Relaxed structures: Sr2WAgO6

One point defect at a time was put into Sr2WAgO6: O vacancy (next to 1 W); Sr vacancy; H interstitial. The perfect cell has 30 atoms. Its lattice was held, and the atoms relaxed.

A neutral O vacancy (next to 1 W) in Sr2WAgO6 (C2/m), 30-atom cell, relaxed in r2SCAN:
29
Lattice="-2.8022 0 4.8917 7.4392 0 4.7029 -5.1207 8.3428 0.0944" pbc="T T T"
Sr -3.333 5.254 1.335
O -0.296 1.472 1.525
O -0.347 4.163 1.86
W -1.362 2.751 2.523
O 2.553 1.278 2.687
O -2.567 7.065 2.781
O -2.537 1.373 3.309
Sr 0.51 0 3.391
O -2.457 3.995 3.47
Sr 0.538 5.649 3.596
O 4.926 0 3.868
O -0.18 2.416 3.98
O -5.301 5.927 4.074
Ag 2.242 2.714 4.711
Ag -2.878 5.629 4.805
Ag -2.715 0 4.907
O 4.811 2.751 5.778
O -0.31 5.592 5.872
Sr 4.23 0 6.148
Sr -1.014 3.089 6.133
O 1.999 1.257 6.278
O 2.022 6.87 6.322
O -3.121 7.086 6.373
O 1.972 4.18 6.658
W 1.071 0 7.303
W 0.956 5.591 7.32
O -0.219 6.97 8.106
O -0.139 4.347 8.267
Sr 2.857 2.693 8.393

A neutral O vacancy (next to 1 W) in Sr2WAgO6 (C2/m), 30-atom cell, relaxed in PBEsol:
29
Lattice="-2.7639 0 4.8603 7.4493 0 4.7369 -5.1066 8.2801 0.0617" pbc="T T T"
Sr -3.315 5.197 1.325
O -0.252 1.457 1.529
O -0.314 4.14 1.899
W -1.342 2.717 2.523
O 2.575 1.283 2.677
O -2.532 6.997 2.738
O -2.542 1.345 3.271
Sr 0.558 0 3.372
O -2.461 3.963 3.461
Sr 0.55 5.634 3.585
O 4.933 0 3.859
O -0.189 2.348 3.996
O -5.296 5.932 4.058
Ag 2.238 2.722 4.715
Ag -2.868 5.558 4.777
Ag -2.689 0 4.875
O 4.866 2.727 5.791
O -0.24 5.553 5.853
Sr 4.262 0 6.133
Sr -0.972 3.083 6.123
O 2.062 1.257 6.226
O 2.09 6.823 6.328
O -3.045 7.023 6.288
O 2.028 4.14 6.698
W 1.121 0 7.254
W 1 5.563 7.322
O -0.199 6.935 8.07
O -0.118 4.318 8.26
Sr 2.893 2.646 8.384

A neutral Sr vacancy in Sr2WAgO6 (C2/m), 30-atom cell, relaxed in r2SCAN:
29
Lattice="-2.8022 0 4.8917 7.4392 0 4.7029 -5.1207 8.3428 0.0944" pbc="T T T"
O -0.417 1.558 1.431
Sr -3.26 5.568 1.397
O -0.383 4.266 1.515
W 3.705 0 2.372
W -1.395 2.745 2.434
O 2.904 1.429 3.325
O -2.435 1.458 3.301
O 2.49 4.144 3.313
O -2.63 4.199 3.407
O -2.217 6.914 3.419
Sr 0.425 5.593 3.554
O 5.158 0 3.679
O -0.221 3.083 3.813
O -5.342 5.26 3.908
Ag 2.284 2.756 4.8
Ag -2.68 0 4.88
Ag -2.836 5.586 4.894
O 4.699 3.005 5.84
O -0.34 0 5.948
O -0.422 5.338 5.935
Sr 4.16 0 6.01
Sr -0.941 2.774 6.195
O 1.901 6.785 6.228
O 2.074 1.349 6.305
O 1.935 4.077 6.312
O -3.047 6.994 6.399
W 0.923 5.598 7.231
O -0.116 6.885 8.098
Sr 2.743 2.749 8.351

A neutral Sr vacancy in Sr2WAgO6 (C2/m), 30-atom cell, relaxed in PBEsol:
29
Lattice="-2.7639 0 4.8603 7.4493 0 4.7369 -5.1066 8.2801 0.0617" pbc="T T T"
O -0.391 1.529 1.434
Sr -3.252 5.534 1.376
O -0.352 4.232 1.514
W 3.715 0 2.38
W -1.379 2.737 2.422
O -2.424 1.437 3.289
O 2.889 1.431 3.314
O 2.492 4.114 3.3
O -2.615 4.166 3.362
O -2.217 6.849 3.376
Sr 0.445 5.551 3.539
O 5.142 0 3.716
O -0.212 3.069 3.815
O -5.319 5.211 3.877
Ag 2.32 2.737 4.797
Ag -2.66 0 4.855
Ag -2.786 5.544 4.859
O 4.734 2.977 5.844
O -0.284 0 5.912
O -0.373 5.303 5.906
Sr 4.211 0 6.045
Sr -0.91 2.746 6.175
O 1.952 6.751 6.232
O 2.136 1.341 6.303
O 1.991 4.048 6.312
O -2.97 6.939 6.364
W 0.963 5.543 7.22
O -0.081 6.843 8.088
Sr 2.787 2.729 8.337

A neutral H interstitial in Sr2WAgO6 (C2/m), 30-atom cell, relaxed in r2SCAN:
31
Lattice="-2.8022 0 4.8917 7.4392 0 4.7029 -5.1207 8.3428 0.0944" pbc="T T T"
O -0.258 4.036 1.504
Sr -3.198 5.662 1.478
O -0.36 1.367 1.672
O -5.255 6.906 2.126
W 3.809 0.001 2.414
W -1.389 2.751 2.461
O 2.757 1.391 3.197
O -2.395 4.193 3.314
O -2.412 1.501 3.439
Sr 0.531 5.389 3.471
O -2.4 7.066 3.491
Sr 0.613 0.228 3.686
O 5.068 0.133 3.805
O -0.069 2.847 3.878
H -4.488 5.694 3.945
O -5.293 5.19 4.106
Ag 2.431 2.85 4.757
Ag 2.322 8.215 4.908
Ag -2.594 5.55 4.98
O -0.222 5.912 5.686
O 4.787 2.722 5.772
O -5.435 8.247 5.994
Sr 4.227 0.062 6.135
Sr -0.999 2.575 6.093
O 2.035 4.366 6.232
O 2.006 1.289 6.299
O -3.081 6.936 6.573
W 0.867 5.592 7.113
O -0.112 4.162 7.854
O -0.136 6.78 8.197
Sr 2.788 2.749 8.307

A neutral H interstitial in Sr2WAgO6 (C2/m), 30-atom cell, relaxed in PBEsol:
31
Lattice="-2.7639 0 4.8603 7.4493 0 4.7369 -5.1066 8.2801 0.0617" pbc="T T T"
Ag -5.085 8.187 0.158
Sr -3.19 5.614 1.441
O -0.231 4.028 1.524
O -0.313 1.364 1.65
O -5.241 6.869 2.01
W -1.372 2.743 2.441
W -1.298 8.279 2.493
O 2.728 1.383 3.209
O -2.412 4.155 3.278
O -2.41 1.46 3.385
O -2.416 6.998 3.429
Sr 0.556 5.362 3.471
Sr 0.607 0.21 3.639
O 5.037 0.126 3.853
O -0.077 2.82 3.88
H -4.38 5.611 3.916
O -5.251 5.182 4.048
Ag 2.442 2.807 4.772
Ag -2.54 5.517 4.948
O -0.198 5.817 5.686
O 4.835 2.701 5.765
O -5.352 8.198 5.921
Sr -0.942 2.58 6.098
Sr 4.255 0.058 6.157
O 2.081 4.304 6.246
O 2.071 1.308 6.327
O -2.996 6.894 6.551
W 0.916 5.543 7.111
O -0.068 4.127 7.888
O -0.083 6.751 8.182
Sr 2.836 2.725 8.301
